Relaxed structures: CoNiO4

A uniaxial stress strained CoNiO4 along [11-20]. Positive strain is tensile. The atoms and the rest of the lattice relaxed, so that the only stress is the imposed one.

CoNiO4 (R-3m), -1.5% uniaxial strain along [11-20], spin-polarized, relaxed in PBE+D3(BJ) (VASP):
{"group": "C2/m", "cell": {"a": 4.89, "b": 2.769, "c": 9.072, "beta": 100.05}, "sites": [["Co", "2d", 0, 0.5, 0.5], ["Ni", "2a", 0, 0, 0], ["O", "4i", 0.1336, 0.5, 0.8933], ["O", "4i", 0.134, 0, 0.3947]]}

CoNiO4 (R-3m), -3% uniaxial strain along [11-20], spin-polarized, relaxed in PBE+D3(BJ) (VASP):
{"group": "C2/m", "cell": {"a": 4.912, "b": 2.727, "c": 9.109, "beta": 100.01}, "sites": [["Co", "2d", 0, 0.5, 0.5], ["Ni", "2a", 0, 0, 0], ["O", "4i", 0.1352, 0.5, 0.893], ["O", "4i", 0.1356, 0, 0.3942]]}

CoNiO4 (R-3m), -4.5% uniaxial strain along [11-20], spin-polarized, relaxed in PBE+D3(BJ) (VASP):
{"group": "C2/m", "cell": {"a": 4.935, "b": 2.685, "c": 9.141, "beta": 99.91}, "sites": [["Co", "2d", 0, 0.5, 0.5], ["Ni", "2a", 0, 0, 0], ["O", "4i", 0.1372, 0.5, 0.8926], ["O", "4i", 0.1378, 0, 0.3936]]}

CoNiO4 (R-3m), -4.5% uniaxial strain along [11-20], other dimensions held, spin-polarized, relaxed in PBE+D3(BJ) (VASP):
{"group": "C2/m", "cell": {"a": 4.87, "b": 2.685, "c": 9.046, "beta": 100.34}, "sites": [["Co", "2d", 0, 0.5, 0.5], ["Ni", "2a", 0, 0, 0], ["O", "4i", 0.1341, 0.5, 0.8905], ["O", "4i", 0.1348, 0, 0.3915]]}
